Relaxed structures: PbS3

In PbS3 at 1.5 GPa, every Pb atom was replaced by Si, Ge or Sn. Each began in the structure of PbS3, and the atoms and the lattice relaxed at 1.5 GPa within its symmetry.

PbS3 (P21/m), at 1.5 GPa, relaxed in LDA (GPAW):
{"group": "P2_1/m", "cell": {"a": 5.373, "b": 4.004, "c": 8.488, "beta": 106.59}, "sites": [["Pb", "2e", 0.1903, 0.75, 0.3397], ["S", "2e", 0.274, 0.25, 0.5563], ["S", "2e", 0.2912, 0.25, 0.0513], ["S", "2e", 0.3435, 0.75, 0.8453]]}

SiS3 (P21/m), at 1.5 GPa, relaxed in r2SCAN+rVV10 (VASP):
{"group": "P2_1/m", "cell": {"a": 4.801, "b": 3.393, "c": 8.73, "beta": 100.86}, "sites": [["S", "2e", 0.2181, 0.75, 0.4175], ["S", "2e", 0.2307, 0.25, 0.1219], ["S", "2e", 0.3537, 0.75, 0.8003], ["Si", "2e", 0.2757, 0.25, 0.6134]]}

SiS3 (P21/m), at 1.5 GPa, relaxed in rev-vdW-DF2 (VASP):
{"group": "P2_1/m", "cell": {"a": 4.837, "b": 3.401, "c": 8.668, "beta": 101.82}, "sites": [["S", "2e", 0.2157, 0.75, 0.4131], ["S", "2e", 0.2237, 0.25, 0.1142], ["S", "2e", 0.3558, 0.75, 0.8068], ["Si", "2e", 0.2807, 0.25, 0.6134]]}

SiS3 (P21/m), at 1.5 GPa, relaxed in LDA (GPAW):
{"group": "P2_1/m", "cell": {"a": 4.738, "b": 3.362, "c": 8.444, "beta": 101.59}, "sites": [["S", "2e", 0.2139, 0.25, 0.1141], ["S", "2e", 0.2168, 0.75, 0.4118], ["S", "2e", 0.3567, 0.75, 0.8095], ["Si", "2e", 0.283, 0.25, 0.6143]]}

GeS3 (P21/m), at 1.5 GPa, relaxed in r2SCAN+rVV10 (VASP):
{"group": "P2_1/m", "cell": {"a": 5.262, "b": 3.696, "c": 8.712, "beta": 106.18}, "sites": [["Ge", "2e", 0.3049, 0.25, 0.5907], ["S", "2e", 0.2116, 0.75, 0.3974], ["S", "2e", 0.2789, 0.25, 0.0596], ["S", "2e", 0.3489, 0.75, 0.8428]]}

GeS3 (P21/m), at 1.5 GPa, relaxed in rev-vdW-DF2 (VASP):
{"group": "P2_1/m", "cell": {"a": 5.294, "b": 3.714, "c": 8.73, "beta": 106.62}, "sites": [["Ge", "2e", 0.3031, 0.25, 0.5891], ["S", "2e", 0.2081, 0.75, 0.3925], ["S", "2e", 0.2801, 0.25, 0.061], ["S", "2e", 0.3444, 0.75, 0.8434]]}

GeS3 (P21/m), at 1.5 GPa, relaxed in LDA (GPAW):
{"group": "P2_1/m", "cell": {"a": 5.101, "b": 3.663, "c": 8.383, "beta": 107.09}, "sites": [["Ge", "2e", 0.302, 0.25, 0.5953], ["S", "2e", 0.2024, 0.75, 0.3909], ["S", "2e", 0.2636, 0.25, 0.0541], ["S", "2e", 0.3468, 0.75, 0.8356]]}

SnS3 (P21/m), at 1.5 GPa, relaxed in r2SCAN+rVV10 (VASP):
{"group": "P2_1/m", "cell": {"a": 5.367, "b": 3.91, "c": 9.029, "beta": 105.85}, "sites": [["S", "2e", 0.2737, 0.25, 0.553], ["S", "2e", 0.3093, 0.25, 0.0719], ["S", "2e", 0.3243, 0.75, 0.8616], ["Sn", "2e", 0.2014, 0.75, 0.3564]]}

SnS3 (P21/m), at 1.5 GPa, relaxed in rev-vdW-DF2 (VASP):
{"group": "P2_1/m", "cell": {"a": 5.363, "b": 3.969, "c": 8.825, "beta": 105.66}, "sites": [["S", "2e", 0.2725, 0.25, 0.5532], ["S", "2e", 0.3042, 0.25, 0.0712], ["S", "2e", 0.3256, 0.75, 0.8562], ["Sn", "2e", 0.2018, 0.75, 0.3509]]}

SnS3 (P21/m), at 1.5 GPa, relaxed in LDA (GPAW):
{"group": "P2_1/m", "cell": {"a": 5.199, "b": 3.938, "c": 8.443, "beta": 105.88}, "sites": [["S", "2e", 0.2709, 0.25, 0.5519], ["S", "2e", 0.2992, 0.25, 0.072], ["S", "2e", 0.3186, 0.75, 0.8531], ["Sn", "2e", 0.1982, 0.75, 0.3447]]}
